Crystal record: Tb3VCd5 (R-3)

The starting structure is that of Y3MnAu5 (R-3), with Y replaced by Tb, Mn replaced by V, and Au replaced by Cd.

VASP relaxed the atoms and the lattice in PBE, with PBE PAW potentials (V_pv, Cd, Tb_3), a 520 eV cutoff, Gaussian smearing of 0.1 eV and 4×4×4 k-points along the computed cell's own vectors. The spins are collinear and spin–orbit coupling is left out, so no moment has an orbital part. An atom's moment is the part within a sphere round it, so the atoms' moments needn't add up to the cell's. In a test, such moments on V to Ni lay typically 0.2 to 0.4 μB from measured ordered moments. In a test, a search of spin orders like the one below ended with antiparallel spins for three in four known antiferromagnets, and with parallel ones for seven in eight ferromagnets.

Computing times, on virtual CPUs of a shared server
Method | k-points | Work | Runs | Total CPU time
PBE (VASP) | 4×4×4 | 1 cell of 18 atoms, relaxed | 7 | 5.1 h
A total includes any relaxation, mostly from another method's geometry, and further runs for band edges, spin states, other properties or references, whose cells and meshes can differ.

The 4f electrons of Tb are frozen in the core, as in Tb³⁺, so no computed moment includes theirs. By Hund's rules the free ion has 9 μB, from spin and orbit together, and a crystal's field can lower that. The PBE formation energy is against the pure elements, each relaxed by the same method, and has no fitted corrections. In a test on known compounds, such values lay typically 0.05 eV per atom from measured enthalpies, and over 0.18 in one case of ten. It doesn't show whether the crystal is stable against other compounds.

Property | Method and value
Net spin moment of the 18-atom cell, without the 4f electrons of Tb | PBE gives 0.00 μB
Formation energy | PBE gives −0.139 eV/atom
Volume | PBE gives 24.27 Å³ per atom

In PBE the state given has antiparallel spins that cancel, and no gap or one of under 0.1 eV. Its spins started with sizes of 2.5 μB on V. The crystal was first relaxed from a start with parallel spins, and one other pattern of signs was then tried at that geometry. That lay 16 meV per atom of V below the first state, so it was relaxed in its turn and is the one given. The first had parallel spins, with a net moment of 6.58 μB for this cell. An order that wasn't tried may lie lower. The relaxation kept the symmetry of the atoms and their starting spins. Any distortions of under 0.02 Å were then averaged out.

The crystal is trigonal (R-3). Its 18-atom cell in POSCAR format:
Tb3VCd5
1.0
4.4221 2.5531 6.4491
-4.4221 2.5531 6.4491
0 -5.1063 6.4491
V Cd Tb
2 10 6
Direct
0.6509 0.6509 0.6509
0.3491 0.3491 0.3491
0 0 0
0.5 0.5 0.5
0.804 0.804 0.804
0.196 0.196 0.196
0.9604 0.5727 0.3007
0.3007 0.9604 0.5727
0.5727 0.3007 0.9604
0.0396 0.4273 0.6993
0.6993 0.0396 0.4273
0.4273 0.6993 0.0396
0.8796 0.2044 0.6015
0.6015 0.8796 0.2044
0.2044 0.6015 0.8796
0.1204 0.7956 0.3985
0.3985 0.1204 0.7956
0.7956 0.3985 0.1204

Spin moments in μB, without the 4f electrons of Tb, in the same order of atoms:
PBE: 2.59 −2.59 0.00 0.00 0.01 −0.01 0.00 0.00 0.00 0.00 0.00 0.00 0.03 0.03 0.03 −0.03 −0.03 −0.03